Relaxed structures: CuInTe2

In CuInTe2, a fraction x of the In atoms was replaced by Ga. Every composition used one cell of 8 atoms with 2 of these sites, and the atoms and the lattice relaxed.

Cu2InGaTe4 (I-4), relaxed in PBEsol (VASP):
{"group": "I-4", "cell": {"a": 6.083, "c": 12.19}, "sites": [["Cu", "2a", 0, 0, 0], ["Cu", "2c", 0, 0.5, 0.25], ["Ga", "2b", 0, 0, 0.5], ["In", "2d", 0, 0.5, 0.75], ["Te", "8g", 0.2246, 0.2619, 0.1201]]}
